Relaxed structures from a DFT study of Sn on Si's site in SiC (F-43m); neutral

They can include metastable forms, forms that only their symmetry keeps from distorting, and reference structures, such as a clean host or a free molecule. Many lattices were held, and may come from another functional.

A supercell with the defect (32 C, 31 Si and 1 Sn atoms), relaxed in r2SCAN:
64
Lattice="0 8.7081 0 -8.7081 0 0 0 0 8.7081" pbc="T T T"
Si -4.354 0.001 0
Sn 0 0.001 0
Si -6.501 2.208 0.01
Si -4.354 4.355 0
Si 0 4.355 0
Si -2.207 6.502 0.01
C -3.264 1.089 1.089
C -5.426 3.284 1.092
C -1.089 3.265 1.088
C -7.62 5.445 1.088
C -3.283 5.426 1.092
C -5.444 7.62 1.088
C -7.506 1.203 1.202
C -1.203 7.506 1.202
Si -6.502 0.011 2.207
Si -8.698 2.208 2.207
Si -4.351 2.181 2.18
Si -6.528 4.358 2.18
Si -2.181 4.352 2.18
Si -4.357 6.528 2.18
Si -0.011 6.502 2.207
Si -2.207 8.698 2.207
C -5.426 1.093 3.283
C -1.089 1.089 3.264
C -7.616 3.284 3.283
C -3.267 3.267 3.266
C -5.442 5.442 3.266
C -1.093 5.426 3.283
C -7.62 7.62 3.264
C -3.283 7.616 3.283
Si -4.354 0.001 4.354
Si 0 0.001 4.354
Si -6.528 2.181 4.357
Si -2.181 2.181 4.351
Si -4.354 4.355 4.354
Si 0 4.355 4.354
Si -6.528 6.528 4.351
Si -2.181 6.528 4.357
C -7.62 1.089 5.444
C -3.283 1.093 5.425
C -5.442 3.267 5.442
C -1.093 3.284 5.425
C -7.616 5.426 5.425
C -3.267 5.442 5.442
C -5.426 7.616 5.425
C -1.089 7.62 5.444
Si -2.207 0.011 6.501
Si -4.357 2.181 6.527
Si -0.011 2.208 6.501
Si -6.528 4.352 6.527
Si -2.181 4.358 6.527
Si -8.698 6.502 6.501
Si -4.351 6.528 6.527
Si -6.501 8.698 6.501
C -1.203 1.203 7.505
C -7.506 7.506 7.505
C -5.444 1.089 7.619
C -7.62 3.265 7.619
C -3.283 3.284 7.616
C -5.426 5.426 7.616
C -1.089 5.445 7.619
C -3.264 7.62 7.619
Si -2.207 2.208 8.698
Si -6.502 6.502 8.698

A supercell with the defect (108 C, 107 Si and 1 Sn atoms), relaxed in r2SCAN:
216
Lattice="0 13.0622 0 -13.0622 0 0 0 0 13.0622" pbc="T T T"
Si -8.707 0 0
Si -4.356 0 0
Sn 0 0 0
Si -10.851 2.211 0.011
Si -6.531 2.179 0
Si -8.695 4.367 0.001
Si 0 4.356 0
Si -10.883 6.531 0
Si -6.531 6.531 0
Si -2.179 6.531 0
Si -4.367 8.696 0.001
Si 0 8.707 0
Si -6.531 10.884 0
Si -2.211 10.851 0.011
C -7.619 1.09 1.09
C -3.266 1.089 1.089
C -9.771 3.292 1.094
C -5.444 3.268 1.09
C -1.089 3.265 1.089
C -11.973 5.443 1.09
C -7.613 5.449 1.091
C -3.268 5.444 1.09
C -9.794 7.618 1.09
C -5.449 7.613 1.091
C -1.09 7.619 1.09
C -11.973 9.797 1.089
C -7.618 9.794 1.09
C -3.292 9.77 1.094
C -9.797 11.973 1.089
C -5.443 11.972 1.09
C -11.856 1.206 1.206
C -1.207 11.855 1.207
Si -10.851 0.011 2.211
Si -6.531 0 2.179
Si -13.051 2.211 2.211
Si -8.699 2.183 2.183
Si -4.356 2.179 2.179
Si -10.879 4.363 2.183
Si -6.53 4.357 2.179
Si -2.179 4.356 2.179
Si -8.705 6.532 2.179
Si -4.357 6.53 2.179
Si 0 6.531 2.179
Si -10.883 8.706 2.179
Si -6.532 8.705 2.179
Si -2.183 8.699 2.183
Si -8.706 10.884 2.179
Si -4.363 10.879 2.183
Si -0.011 10.851 2.211
Si -2.211 13.051 2.211
C -9.771 1.094 3.292
C -5.444 1.089 3.268
C -1.089 1.089 3.266
C -11.968 3.291 3.292
C -7.615 3.27 3.27
C -3.267 3.267 3.267
C -9.792 5.447 3.27
C -5.443 5.443 3.268
C -1.09 5.444 3.268
C -11.973 7.618 3.268
C -7.619 7.619 3.268
C -3.27 7.615 3.27
C -9.796 9.795 3.267
C -5.447 9.792 3.27
C -1.094 9.77 3.292
C -11.973 11.973 3.266
C -7.618 11.973 3.268
C -3.292 11.968 3.292
Si -8.695 0.001 4.367
Si -4.367 -0.001 4.367
Si 0 0 4.356
Si -10.879 2.183 4.363
Si -6.53 2.18 4.357
Si -2.179 2.179 4.356
Si -13.061 4.367 4.367
Si -8.705 4.357 4.357
Si -4.355 4.355 4.355
Si -10.883 6.532 4.357
Si -6.531 6.531 4.355
Si -2.179 6.53 4.357
Si -8.707 8.707 4.355
Si -4.357 8.706 4.357
Si -0.001 8.696 4.367
Si -10.883 10.884 4.356
Si -6.532 10.883 4.357
Si -2.183 10.879 4.363
C -11.973 1.09 5.443
C -7.613 1.09 5.449
C -3.268 1.089 5.444
C -9.792 3.27 5.447
C -5.443 3.268 5.443
C -1.09 3.268 5.444
C -11.972 5.449 5.449
C -7.618 5.444 5.444
C -3.268 5.443 5.443
C -9.795 7.619 5.443
C -5.444 7.618 5.444
C -1.091 7.613 5.449
C -11.973 9.794 5.444
C -7.619 9.794 5.443
C -3.27 9.792 5.447
C -9.794 11.973 5.444
C -5.449 11.972 5.449
C -1.09 11.972 5.443
Si -10.883 0 6.531
Si -6.531 0 6.531
Si -2.179 0 6.531
Si -8.705 2.18 6.532
Si -4.357 2.18 6.53
Si 0 2.179 6.531
Si -10.883 4.357 6.532
Si -6.531 4.356 6.531
Si -2.179 4.357 6.53
Si -8.707 6.531 6.531
Si -4.355 6.531 6.531
Si 0 6.531 6.531
Si -10.883 8.705 6.53
Si -6.531 8.707 6.531
Si -2.179 8.705 6.532
Si -8.705 10.883 6.53
Si -4.357 10.883 6.532
Si 0 10.884 6.531
C -9.794 1.089 7.618
C -5.449 1.09 7.613
C -1.09 1.09 7.619
C -11.973 3.268 7.618
C -7.619 3.268 7.619
C -3.27 3.27 7.615
C -9.795 5.443 7.619
C -5.444 5.444 7.618
C -1.091 5.449 7.613
C -11.972 7.613 7.613
C -7.618 7.618 7.618
C -3.268 7.619 7.619
C -9.792 9.792 7.615
C -5.443 9.794 7.619
C -1.09 9.794 7.618
C -11.973 11.972 7.619
C -7.613 11.972 7.613
C -3.268 11.973 7.618
Si -8.695 -0.001 8.695
Si -4.367 0.001 8.695
Si 0 0 8.707
Si -10.883 2.179 8.706
Si -6.532 2.18 8.705
Si -2.183 2.183 8.699
Si -8.707 4.355 8.707
Si -4.357 4.357 8.705
Si -0.001 4.367 8.695
Si -10.883 6.53 8.705
Si -6.531 6.531 8.707
Si -2.179 6.532 8.705
Si -13.061 8.696 8.695
Si -8.705 8.706 8.705
Si -4.355 8.707 8.707
Si -10.879 10.879 8.699
Si -6.53 10.883 8.705
Si -2.179 10.884 8.706
C -11.973 1.089 9.797
C -7.618 1.089 9.794
C -3.292 1.094 9.771
C -9.796 3.267 9.796
C -5.447 3.27 9.792
C -1.094 3.292 9.771
C -11.973 5.444 9.794
C -7.619 5.443 9.795
C -3.27 5.447 9.792
C -9.792 7.615 9.792
C -5.443 7.619 9.795
C -1.09 7.618 9.794
C -11.968 9.771 9.771
C -7.615 9.792 9.792
C -3.267 9.795 9.796
C -9.771 11.968 9.771
C -5.444 11.973 9.794
C -1.089 11.973 9.797
Si -6.531 0 10.883
Si -2.211 0.011 10.851
Si -8.706 2.179 10.883
Si -4.363 2.183 10.879
Si -0.011 2.211 10.851
Si -10.883 4.356 10.883
Si -6.532 4.357 10.883
Si -2.183 4.363 10.879
Si -8.705 6.53 10.883
Si -4.357 6.532 10.883
Si 0 6.531 10.883
Si -10.879 8.699 10.879
Si -6.53 8.705 10.883
Si -2.179 8.706 10.883
Si -13.051 10.851 10.851
Si -8.699 10.879 10.879
Si -4.356 10.884 10.883
Si -10.851 13.052 10.851
C -1.206 1.206 11.856
C -11.856 11.857 11.856
C -9.797 1.089 11.973
C -5.443 1.09 11.973
C -11.973 3.266 11.973
C -7.618 3.268 11.973
C -3.292 3.291 11.968
C -9.794 5.444 11.973
C -5.449 5.449 11.972
C -1.09 5.443 11.973
C -11.973 7.619 11.973
C -7.613 7.613 11.972
C -3.268 7.618 11.973
C -9.771 9.771 11.968
C -5.444 9.794 11.973
C -1.089 9.797 11.973
C -7.619 11.972 11.973
C -3.266 11.973 11.973
Si -2.211 2.211 13.051
Si -4.367 4.367 13.061
Si -8.695 8.696 13.061
Si -10.851 10.851 13.051

A supercell with the defect (32 C, 31 Si and 1 Sn atoms), relaxed in HSE06 with r2SCAN's correction to the forces for the k-mesh:
64
Lattice="0 8.6873 0 -8.6873 0 0 0 0 8.6873" pbc="T T T"
Si -6.485 2.203 0.009
Si -2.201 6.487 0.009
C -3.257 1.085 1.087
C -5.413 3.274 1.091
C -1.087 3.255 1.087
C -7.602 5.43 1.087
C -3.276 5.411 1.091
C -5.432 7.6 1.087
C -7.49 1.197 1.199
C -1.199 7.489 1.199
Si -6.485 0.011 2.201
Si -8.676 2.203 2.201
Si -4.34 2.176 2.174
Si -6.511 4.348 2.174
Si -2.174 4.342 2.174
Si -4.346 6.513 2.174
Si -0.009 6.487 2.201
Si -2.201 8.678 2.201
C -5.413 1.089 3.276
C -1.087 1.085 3.257
C -7.598 3.274 3.276
C -3.26 3.258 3.26
C -5.43 5.428 3.26
C -1.091 5.411 3.276
C -7.602 7.6 3.257
C -3.276 7.597 3.276
Si -8.686 0.001 4.343
Si -4.343 0.001 4.343
Si -6.511 2.176 4.346
Si -2.174 2.176 4.34
Si -8.686 4.345 4.343
Si -4.343 4.345 4.343
Si -6.511 6.513 4.34
Si -2.174 6.513 4.346
C -7.602 1.085 5.432
C -3.276 1.089 5.413
C -5.43 3.258 5.43
C -1.091 3.274 5.413
C -7.598 5.411 5.413
C -3.26 5.428 5.43
C -5.413 7.596 5.413
C -1.087 7.6 5.432
Si -2.201 0.011 6.485
Si -4.346 2.176 6.511
Si -0.009 2.203 6.485
Si -6.511 4.342 6.511
Si -2.174 4.348 6.511
Si -8.676 6.486 6.485
Si -4.34 6.513 6.511
Si -6.485 8.678 6.485
C -1.199 1.197 7.49
C -7.49 7.488 7.49
C -5.432 1.085 7.602
C -7.602 3.255 7.602
C -3.276 3.274 7.598
C -5.413 5.411 7.598
C -1.087 5.43 7.602
C -3.257 7.6 7.602
Sn -8.686 0.001 8.686
Si -4.343 0.001 8.686
Si -2.201 2.203 8.677
Si -8.686 4.345 8.686
Si -4.343 4.345 8.686
Si -6.485 6.486 8.676

A supercell with the defect (32 C, 31 Si and 1 Sn atoms), relaxed in PBEsol with r2SCAN's correction to the forces for the k-mesh:
64
Lattice="0 8.7165 0 -8.7165 0 0 0 0 8.7165" pbc="T T T"
Sn 0.001 0.001 -0.001
Si -6.506 2.21 0.008
Si -4.357 4.359 -0.001
Si -2.208 6.508 0.008
C -3.268 1.089 1.091
C -5.432 3.285 1.095
C -1.091 3.266 1.091
C -7.628 5.448 1.091
C -3.287 5.43 1.095
C -5.45 7.626 1.091
C -7.515 1.202 1.203
C -1.204 7.513 1.204
Si -6.506 0.01 2.208
Si -8.707 2.21 2.208
Si -4.355 2.183 2.182
Si -6.533 4.362 2.182
Si -2.182 4.356 2.182
Si -4.36 6.535 2.182
Si -0.008 6.508 2.208
Si -2.208 8.709 2.208
C -5.432 1.093 3.287
C -1.091 1.089 3.268
C -7.624 3.285 3.287
C -3.271 3.269 3.271
C -5.448 5.446 3.271
C -1.095 5.43 3.287
C -7.628 7.626 3.268
C -3.287 7.622 3.287
Si -8.716 0.001 4.357
Si -4.357 0.001 4.357
Si -6.533 2.183 4.36
Si -2.182 2.183 4.355
Si -4.357 4.359 4.357
Si 0.001 4.359 4.357
Si -6.533 6.535 4.355
Si -2.182 6.535 4.36
C -3.287 1.093 5.432
C -5.448 3.269 5.448
C -1.095 3.285 5.432
C -7.624 5.43 5.432
C -3.271 5.446 5.448
C -5.432 7.622 5.432
C -7.628 1.089 5.45
C -1.091 7.626 5.45
Si -2.208 0.01 6.506
Si -4.36 2.183 6.533
Si -0.008 2.21 6.506
Si -6.533 4.357 6.533
Si -2.182 4.362 6.533
Si -8.707 6.508 6.506
Si -4.355 6.535 6.533
Si -6.506 8.709 6.506
C -1.203 1.202 7.515
C -7.515 7.513 7.515
C -5.45 1.089 7.628
C -7.628 3.266 7.628
C -3.287 3.285 7.624
C -5.432 5.43 7.624
C -1.091 5.448 7.628
C -3.268 7.626 7.628
Si -4.357 0.001 8.716
Si -2.208 2.21 8.707
Si -8.716 4.359 8.716
Si -6.506 6.508 8.707
